Crystal record: ScZnInO4 (Imma)

This crystal was modelled from ScZnGaO4 (Imma) by replacing Ga by In.

Structure relaxed by r2SCAN in our DFT code. Also run on that structure: G0W0@PBE (VASP).

Computing times, on virtual CPUs of a shared AMD EPYC server
Method | k-points | One run
r2SCAN (our DFT code) | 6×6×6 | 1.8 min on 1 CPU
r2SCAN+D3(BJ) (our DFT code) | 6×6×6 | 46 s on 1 CPU
DD-PBE0 (our DFT code) | 3×3×3 | 63 s on 1 CPU
HSE06 (VASP) | 3×3×3 | not given
G0W0@PBE (VASP) | 3×3×3 | not given
evGW0@r2SCAN (VASP) | 2×2×2 | not given
One run is the wall time to compute the 14-atom cell from scratch, at fixed geometry with those k-points, plus any analysis of its bands, orbitals and charges, which differs between methods. One run of DD-PBE0 (our DFT code) leaves out the run for its permittivity.

The G0W0@PBE gap is rough, as its basis and k-mesh aren't fully converged. For the thermal conductivity, force constants were fitted to randomly displaced supercells, with k-meshes of their own, for the phonons' Boltzmann equation with three-phonon, four-phonon and isotope scattering. The crystal is perfect, ordered and at its 0 K volume, and conduction and scattering by electrons are left out. With r2SCAN or PBEsol, half of about 90 measured crystals came within a fifth and nine in ten within a factor of 2, not counting the softest and most anharmonic, for which no value is given. A random alloy can conduct several times less than an ordered one, and tens of times less if its masses differ widely. A learned potential lacks long-range dipole forces, and is typically 10 to 25% from DFT.

The crystal is orthorhombic (Imma). Its primitive cell in POSCAR format:
ScZnInO4
1.0
-3.1264 3.115 4.4164
3.1264 -3.115 4.4164
3.1264 3.115 -4.4164
O Sc Zn In
8 2 2 2
Direct
0.7503 0.2405 0.5099
0.2497 0.7595 0.4901
0.2306 0.2405 0.9901
0.7694 0.7595 0.0099
0.7528 0.2327 0.9799
0.2472 0.7673 0.0201
0.7528 0.7729 0.5201
0.2472 0.2271 0.4799
0.5 0 0.5
0 0 0
0.3738 0.6238 0.75
0.6262 0.3762 0.25
0 0.5 0
0 0 0.5

At 0 K, r2SCAN finds no imaginary vibration at the zone centre.

Property | r2SCAN | G0W0@PBE
Band gap (eV) | 3.01 | 3.79
Formation energy (eV/atom) | −2.453 | n/a
Volume per atom (Å³) | 12.29 | n/a
Mean lattice thermal conductivity at 300 K (W/(m K)) | 15.2 | n/a

In r2SCAN the gap is indirect; the valence edge is mainly O p; the conduction edge is mainly O s, Zn s and In s. The self-consistent evGW0@r2SCAN in the program VASP gives a band gap of 4.28 eV. The machine-learned potential PET-OMat-S disagrees on the mean lattice thermal conductivity at 300 K, giving 11.1 W/(m K).